Magnetic moments of CoZnIrO4 (P4122)

The starting structure is that of LiZnNbO4 (P4122), with Zn replaced by Co, Li replaced by Zn, and Nb replaced by Ir.

VASP relaxed the atoms and the lattice in PBE+U, with PBE PAW potentials (O, Co, Zn, Ir), a 520 eV cutoff, Gaussian smearing of 0.05 eV, U = 3.32 eV on Co d and 4×4×3 k-points along the computed cell's own vectors. r2SCAN was run once at that geometry, with no U, from the same starting spins. The spins are collinear and spin–orbit coupling is left out, so no moment has an orbital part. An atom's moment is the part within a sphere round it, so the atoms' moments needn't add up to the cell's. In a test, such moments on V to Ni lay typically 0.2 to 0.4 μB from measured ordered moments. In a test, a search of spin orders like the one below ended with antiparallel spins for three in four known antiferromagnets, and with parallel ones for seven in eight ferromagnets.

Computing times, on virtual CPUs of a shared server
Method | k-points | Work | Runs | Total CPU time
PBE+U (VASP) | 4×4×3 | 1 cell of 28 atoms, relaxed | 5 | 7 h
r2SCAN (VASP) | 4×4×3 | 1 cell of 28 atoms, fixed geometry | 1 | 56 min
A total includes any relaxation, mostly from another method's geometry, and further runs for band edges, spin states, other properties or references, whose cells and meshes can differ.

In a metal, r2SCAN tends to overstate moments. The PBE+U formation energy is against the pure elements, each relaxed by the same method but with no U on Co. It includes the fitted corrections of Wang et al. (2021) that the Materials Project uses: −0.687 eV for each O and −1.638 eV for each Co. In a test on known compounds, such values lay typically 0.05 eV per atom from measured enthalpies, and over 0.18 in one case of ten. It doesn't show whether the crystal is stable against other compounds.

The crystal is tetragonal (P4122). Its 28-atom cell in extended XYZ format, in Å:
28
Lattice="6.1122 0 0 0 6.1122 0 0 0 8.5922" pbc="T T T"
O 1.618 6.008 0.049
O 0.104 1.618 2.197
O 6.008 4.494 6.493
O 1.618 0.104 4.247
O 4.494 6.008 8.543
O 4.494 0.104 4.345
O 6.008 1.618 6.395
O 0.104 4.494 2.099
O 1.583 3.162 0.105
O 2.95 1.583 2.253
O 3.162 4.529 6.549
O 1.583 2.95 4.192
O 4.529 3.162 8.488
O 4.529 2.95 4.401
O 3.162 1.583 6.34
O 2.95 4.529 2.044
Co 1.529 1.529 7.518
Co 4.583 1.529 1.074
Co 1.529 4.583 5.37
Co 4.583 4.583 3.222
Zn 0 1.427 4.296
Zn 4.685 0 6.444
Zn 1.427 0 2.148
Zn 0 4.685 0
Ir 3.056 1.528 4.296
Ir 4.585 3.056 6.444
Ir 1.528 3.056 2.148
Ir 3.056 4.585 0

Spin moments in μB, in the same order of atoms:
PBE+U: −0.02 −0.02 −0.02 −0.02 −0.02 −0.02 −0.02 −0.02 −0.03 −0.03 −0.03 −0.03 −0.03 −0.03 −0.03 −0.03 2.63 2.63 2.63 2.63 0.00 0.00 0.00 0.00 −0.58 −0.58 −0.58 −0.58
r2SCAN: 0.13 0.13 0.13 0.13 0.13 0.13 0.13 0.13 0.13 0.13 0.13 0.13 0.13 0.13 0.13 0.13 2.71 2.71 2.71 2.71 0.03 0.03 0.03 0.03 0.62 0.62 0.62 0.62

Property | Method and value
Net spin moment of the 28-atom cell | PBE+U gives 8.00 μB, r2SCAN gives 16.00 μB
Formation energy | PBE+U gives −1.324 eV/atom
Volume | PBE+U gives 11.46 Å³ per atom

In PBE+U the state given has antiparallel spins that don't cancel, and no gap or one of under 0.1 eV. Its spins started with sizes of 4 μB on Co and 1 μB on Ir. The crystal was first relaxed from a start with parallel spins, and two other patterns of signs were then tried at that geometry. The first state is the one given. The nearest other had antiparallel spins that cancel, and lay 27 meV per atom of Co or Ir above it. An order that wasn't tried may lie lower. The relaxation kept the symmetry of the atoms and their starting spins. Any distortions of under 0.02 Å were then averaged out. r2SCAN reached another spin state than PBE+U did.